Relaxed structures: LaAg2

One point defect at a time was put into LaAg2: Ag-on-La antisite; Ag interstitial. The perfect cell has 24 atoms. Its lattice was held, and the atoms relaxed.

A neutral Ag-on-La antisite in LaAg2 (Fd-3m), 24-atom cell, relaxed in PBEsol (VASP):
{"group": "P-43m", "cell": {"a": 8.088}, "sites": [["Ag", "1a", 0, 0, 0], ["Ag", "4e", 0.3766, 0.3766, 0.6234], ["Ag", "12i", 0.1278, 0.1278, 0.6227], ["La", "3c", 0, 0.5, 0.5], ["La", "4e", 0.2307, 0.2307, 0.2307]]}

A neutral Ag interstitial in LaAg2 (Fd-3m), 24-atom cell, relaxed in PBEsol (VASP):
25
Lattice="0 -8.0877 0 -8.0877 0 0 0 0 -8.0877" pbc="T T T"
Ag -1.037 -1.037 -7.211
Ag -7.063 -7.063 -7.087
Ag -5.155 -5.155 -7.046
Ag -3.175 -3.175 -7.04
La -1.903 -6.287 -5.946
La -6.287 -1.903 -5.946
Ag -1.054 -3.044 -5.168
Ag -3.044 -1.054 -5.168
Ag -4.953 -7.117 -5.081
Ag -7.117 -4.953 -5.081
La -4.109 -4.109 -4.335
La -7.81 -7.81 -4.154
Ag -3.012 -6.977 -3.072
Ag -6.977 -3.012 -3.072
Ag -1.117 -4.871 -3.012
Ag -4.871 -1.117 -3.012
La -1.441 -1.441 -2.516
La -6.001 -6.001 -2.025
Ag -3.289 -3.289 -1.672
Ag -0.833 -6.968 -1.061
Ag -6.968 -0.833 -1.061
Ag -3.137 -5.684 -0.652
Ag -5.684 -3.137 -0.652
La -0.401 -4.069 -0.043
La -4.069 -0.401 -0.043
